Crystal record: CaBaO4 (P21/c)

This crystal was built from CaMgO4 (P21/c; itself made from MgO2 by substitution) by replacing Mg by Ba.

We optimised the atoms and lattice with plane-wave PBEsol in our DFT code, keeping the symmetry. We then ran the hybrid HSE06@PBE (GPAW) on the result. For comparison we relaxed it with the machine-learned potential MACE-MPA-0+D3(BJ).

Computing times, on virtual CPUs of a shared Intel Xeon (Granite Rapids) server
Method | k-points | One run
PBEsol (our DFT code) | 5×6×5 | 34 s on 1 CPU
r2SCAN+D4 (our DFT code) | 5×6×5 | 56 s on 1 CPU
HSE06@PBE (GPAW) | 3×3×3 | not given
MACE-MPA-0+D3(BJ) | n/a | under 1 s on 1 CPU
One run is the wall time to compute the 12-atom cell from scratch, at fixed geometry with those k-points, plus any analysis of its bands, orbitals and charges, which differs between methods.

A machine-learned potential finds that this structure, once disturbed, distorts and gains at least 10 meV per atom. The HSE06@PBE k-mesh misses a band edge, which was reached by a step of 0.57 eV along the PBEsol bands.

The crystal is monoclinic (P21/c). Its primitive cell in fractional coordinates:
a, b, c = 5.617, 5.197, 6.071 Å; α, β, γ = 90°, 92.2°, 90°
O 0.5002 0.0611 0.8901
O 0.1011 0.0006 0.4281
O 0.8989 0.5006 0.0719
O 0.4998 0.5611 0.6099
O 0.5002 0.4389 0.3901
O 0.1011 0.4994 0.9281
O 0.8989 0.9994 0.5719
O 0.4998 0.9389 0.1099
Ba 0 0.5 0.5
Ba 0 0 0
Ca 0.5 0.5 0
Ca 0.5 0 0.5

Ca has 6 O at 2.27 to 2.39 Å.

At 0 K, PBEsol finds no imaginary vibration at the zone centre.

Property | PBEsol | HSE06@PBE | MACE-MPA-0+D3(BJ)
Band gap (eV) | 2.83 | 5.03 | n/a
Formation energy (eV/atom) | −1.969 | n/a | −2.134
Volume per atom (Å³) | 14.76 | n/a | 15.39
Bulk modulus (GPa) | 82 | n/a | 89
Harmonic-mean electron mass (m_e) | 0.843 | n/a | n/a

In PBEsol the gap is direct; the valence edge is mainly O p.